Crystal record: Na18AsP2Sb3 (P-62m)

This crystal was built from Rb6AsSb (P-6m2; itself made from Rb3As by substitution) by replacing Rb by Na, then replacing 66.7% of the As by P in an ordered pattern.

VASP relaxed the cell in PBEsol, with PBE PAW potentials (Na_pv, P, As, Sb), a 370 eV cutoff, Gaussian smearing of 0.02 eV. That geometry also served for the hybrid HSE06@PBE (GPAW). A copy was also relaxed with the machine-learned potential PET-OMAD-S.

Computing times, on virtual CPUs of a shared server
Method | k-points | One run
PBEsol (VASP) | 3×3×2 | not given
mBJ (VASP) | 3×3×2 | not given
HSE06@PBE (GPAW) | 2×2×1 | 95 s on 6 CPUs
PET-OMAD-S | n/a | under 1 s on 1 CPU
One run is the wall time to compute the 24-atom cell from scratch, at fixed geometry with those k-points, plus any analysis of its bands, orbitals and charges, which differs between methods.

The formation energy's elemental references include orthorhombic P.

The crystal is hexagonal (P-62m). Its primitive cell in POSCAR format:
Na18AsP2Sb3
1.0
7.7115 4.4522 0
0 -8.9045 0
0 0 -9.1274
P As Na Sb
2 1 18 3
Direct
0 0.6667 0
0.3333 0.3333 0
0.6667 0 0
0 0.6667 0.6799
0.3333 0.3333 0.6799
0.6667 0 0.6752
0.3334 0 0.1613
0.6667 0.6668 0.1613
0.9999 0.3332 0.1613
0.3334 0 0.8387
0.6667 0.6668 0.8387
0.9999 0.3332 0.8387
0 0.6667 0.3201
0.3333 0.3333 0.3201
0.6667 0 0.3248
0.0003 0 0.5
0.333 0.6663 0.5
0.6667 0.3337 0.5
0.0048 0 0
0.3285 0.6619 0
0.6667 0.3381 0
0.3332 0 0.5
0.6667 0.6665 0.5
0.0002 0.3335 0.5

Method | Band gap (eV) | Formation energy (eV/atom) | Volume per atom (Å³)
PBEsol | 0.23 | −0.373 | 26.11
HSE06@PBE | 0.84 | n/a | n/a
PET-OMAD-S | n/a | −0.381 | 26.38

The PBEsol gap is so narrow that the bands may be crossed or inverted. mBJ in the program VASP disagrees on the band gap, giving 1.62 eV.

At 0 K, PET-OMAD-S finds it unstable, with imaginary vibration at the zone centre (down to 34i cm⁻¹).